Computed properties of B3Al4NAs6 (R3m)

B3Al4NAs6 was built from Ga3Al4NAs6 (R3m; itself made from AlAs by substitution) by replacing Ga by B.

Structure relaxed by r2SCAN in the program VASP. Relaxed separately: PBEsol (VASP) and the machine-learned potential PET-OMAD-S+D3(BJ).

Computing times, on virtual CPUs of a shared Intel Xeon server
Method | k-points | One run
r2SCAN (VASP) | 8×8×8 | 4 min on 4 CPUs
PBEsol (VASP) | 8×8×8 | 3.2 min on 2 CPUs
r2SCAN+rVV10 (VASP) | 8×8×8 | 53 min on 1 CPU
PET-OMAD-S+D3(BJ) | n/a | under 1 s on 1 CPU
One run is the wall time to compute the 14-atom cell from scratch, at fixed geometry with those k-points, plus any analysis of its bands, orbitals and charges, which differs between methods.

The crystal is trigonal (R3m). Its primitive cell in extended XYZ format, in Å:
14
Lattice="1.8084 3.1323 0 -1.8084 3.1323 0 0 -2.0882 21.1915" pbc="T T T"
N 0 0 11.259
Al 0 0 17.988
Al 0 4.176 11.763
Al 0 2.088 6.485
Al 0 4.176 3.03
B 0 4.176 21.114
B 0 2.088 14.877
B 0 0 9.72
As 0 0 20.45
As 0 2.088 16.953
As 0 4.176 14.218
As 0 2.088 8.934
As 0 4.176 5.445
As 0 0 1.997

At 0 K, PET-OMAD-S+D3(BJ) finds a vibration that is very soft or unstable.

Property | r2SCAN | PBEsol | PET-OMAD-S+D3(BJ)
Band gap (eV) | 0.30 | 0.00 | n/a
Formation energy (eV/atom) | −0.223 | −0.106 | −0.094
Volume per atom (Å³) | 17.15 | 17.05 | 16.50
Bulk modulus (GPa) | n/a | n/a | 96
Harmonic-mean electron mass (m_e) | 0.243 | n/a | n/a
Harmonic-mean hole mass (m_e) | 0.30 | n/a | n/a

In r2SCAN the gap is direct; the valence edge is mainly As p.